Relaxed structures: HfSnO4

Films of HfSnO4 with (010) faces were cut to different thicknesses. Each has the bulk's composition, and bare surfaces. Indices refer to the conventional cell of the ordered crystal (Cmmm). On the tetragonal axes of the simpler crystal in which Sn and Hf aren't told apart, (010) is of the type {110}. The in-plane lattice was held at the bulk's, and all atoms relaxed.

The (010) surface of HfSnO4 (Cmmm), 3.4 Å film, relaxed in PBEsol (VASP):
6
Lattice="3.1947 0 0 0 6.7738 0 0 0 15.6653" pbc="T T F"
O 0 3.387 6.534
Hf 0 0 7.833
O 1.597 1.225 7.833
Sn 1.597 3.387 7.833
O 1.597 5.549 7.833
O 0 3.387 9.131

The (010) surface of HfSnO4 (Cmmm), 6.8 Å film, relaxed in PBEsol (VASP):
12
Lattice="3.1947 0 0 0 6.7738 0 0 0 19.0778" pbc="T T F"
O 0 3.387 6.323
Sn 1.597 3.387 7.485
O 1.597 1.271 7.78
O 1.597 5.503 7.78
Hf 0 0 8.128
O 0 3.387 9.024
O 0 0 10.054
Hf 0 3.387 10.95
O 1.597 2.116 11.298
O 1.597 4.658 11.298
Sn 1.597 0 11.593
O 0 0 12.755

The (010) surface of HfSnO4 (Cmmm), 10.2 Å film, relaxed in PBEsol (VASP):
18
Lattice="3.1947 0 0 0 6.7738 0 0 0 22.4903" pbc="T T F"
O 0 3.387 6.487
O 1.597 1.251 7.728
Sn 1.597 3.387 7.676
O 1.597 5.522 7.728
Hf 0 0 7.953
O 0 3.387 9.178
O 0 0 9.919
Sn 1.597 0 11.245
O 1.597 2.036 11.245
Hf 0 3.387 11.245
O 1.597 4.738 11.245
O 0 0 12.572
O 0 3.387 13.312
Hf 0 0 14.537
O 1.597 1.251 14.763
Sn 1.597 3.387 14.814
O 1.597 5.522 14.763
O 0 3.387 16.003

The (010) surface of HfSnO4 (Cmmm), 13.6 Å film, relaxed in PBEsol (VASP):
24
Lattice="3.1947 0 0 0 6.7738 0 0 0 25.9028" pbc="T T F"
O 0 3.387 6.374
Sn 1.597 3.387 7.551
O 1.597 1.257 7.748
O 1.597 5.517 7.748
Hf 0 0 8.047
O 0 3.387 9.065
O 0 0 10
Hf 0 3.387 11.062
O 1.597 2.062 11.211
O 1.597 4.712 11.211
Sn 1.597 0 11.404
O 0 0 12.672
O 0 3.387 13.23
Sn 1.597 3.387 14.499
O 1.597 1.325 14.692
O 1.597 5.448 14.692
Hf 0 0 14.84
O 0 3.387 15.903
O 0 0 16.838
Hf 0 3.387 17.856
O 1.597 2.13 18.155
O 1.597 4.644 18.155
Sn 1.597 0 18.352
O 0 0 19.529
